Crystal record: YLiS2O8 (Amm2)

YLiS2O8 was built from YCuS2O8 (Amm2; itself made from CaSO4 by substitution) by replacing Cu by Li.

LDA: plane-wave DFT (VASP), gave the structure
MACE-MPA-0: machine-learned potential, relaxed for itself
SCAN: meta-GGA DFT (VASP), at the LDA geometry

Computing times, on virtual CPUs of a shared server
Method | k-points | One run
LDA (VASP) | 4×5×5 | 1.8 min on 1 CPU
SCAN (VASP) | 4×5×5 | 6.7 min on 2 CPUs
MACE-MPA-0 | n/a | under 1 s on 1 CPU
One run is the wall time to compute the 12-atom cell from scratch, at fixed geometry with those k-points, plus any analysis of its bands, orbitals and charges, which differs between methods.

An atom moved by 0.8 Å as the cell relaxed, so its bonds may not be those that it was built with. The cell's proportions changed by 31% as it relaxed. A machine-learned potential finds that this structure, once disturbed, distorts and gains at least 7 meV per atom. The formation energy's elemental references include the S8 molecule.

data_YLiS2O8
_symmetry_space_group_name_H-M 'Amm2'
_symmetry_Int_Tables_number 38
_cell_length_a 6.554
_cell_length_b 6.709
_cell_length_c 6.107
_cell_angle_alpha 90
_cell_angle_beta 90
_cell_angle_gamma 90
loop_
_atom_site_label
_atom_site_fract_x
_atom_site_fract_y
_atom_site_fract_z
O1 0 0.1815 0.0133
O2 0.5 0.1746 0.0022
O3 0.3208 0 0.7072
O4 0.1802 0 0.2951
S1 0 0 0.1422
S2 0.5 0 0.851
Li1 0 0 0.6045
Y1 0.5 0 0.3667

Band gap (eV): LDA gives 4.94, SCAN gives 5.66
Formation energy (eV/atom): LDA gives −2.426, MACE-MPA-0 gives −2.195
Volume per atom (Å³): LDA gives 11.19, MACE-MPA-0 gives 12.10
Harmonic-mean hole mass (m_e): LDA gives 2.48

In LDA the gap is indirect; the valence edge is mainly O p; the conduction edge is mainly Y d.

At 0 K, MACE-MPA-0 finds it unstable, with imaginary vibration at the zone centre (down to 187i cm⁻¹).